Relaxed structures: ScInN2

In ScInN2, every In atom was replaced by Al, Ga or Y. Each began in the structure of ScInN2, and the atoms and the lattice relaxed within its symmetry.

ScAlN2 (C2/m), relaxed in PBEsol (VASP):
{"group": "C2/m", "cell": {"a": 15.723, "b": 3.027, "c": 5.271, "beta": 109.06}, "sites": [["Al", "2b", 0, 0.5, 0], ["Al", "4i", 0.1679, 0.5, 0.8355], ["N", "4i", 0.082, 0, 0.9187], ["N", "4i", 0.0846, 0.5, 0.4152], ["N", "4i", 0.2457, 0, 0.7687], ["Sc", "2c", 0, 0, 0.5], ["Sc", "4i", 0.1674, 0, 0.326]]}

ScGaN2 (C2/m), relaxed in PBEsol (VASP):
{"group": "C2/m", "cell": {"a": 15.981, "b": 3.086, "c": 5.348, "beta": 108.61}, "sites": [["Ga", "2b", 0, 0.5, 0], ["Ga", "4i", 0.1683, 0.5, 0.8301], ["N", "4i", 0.0818, 0, 0.9176], ["N", "4i", 0.0849, 0.5, 0.4171], ["N", "4i", 0.2472, 0, 0.7607], ["Sc", "2c", 0, 0, 0.5], ["Sc", "4i", 0.1661, 0, 0.3217]]}

ScYN2 (C2/m), relaxed in PBEsol (VASP):
{"group": "C2/m", "cell": {"a": 17.166, "b": 3.308, "c": 5.739, "beta": 109.47}, "sites": [["N", "4i", 0.0825, 0.5, 0.746], ["N", "4i", 0.084, 0, 0.2548], ["N", "4i", 0.2469, 0.5, 0.2273], ["Sc", "2c", 0, 0, 0.5], ["Sc", "4i", 0.1679, 0, 0.9971], ["Y", "2b", 0, 0.5, 0], ["Y", "4i", 0.1664, 0.5, 0.5035]]}

ScGaN2 (C2/m), held on the lattice of ScInN2, relaxed in PBEsol (VASP):
{"group": "C2/m", "cell": {"a": 16.726, "b": 3.231, "c": 5.59, "beta": 108.75}, "sites": [["Ga", "2b", 0, 0.5, 0], ["Ga", "4i", 0.1782, 0.5, 0.8165], ["N", "4i", 0.0718, 0, 0.9269], ["N", "4i", 0.0924, 0.5, 0.4553], ["N", "4i", 0.2436, 0.5, 0.2189], ["Sc", "2c", 0, 0, 0.5], ["Sc", "4i", 0.1589, 0, 0.3007]]}
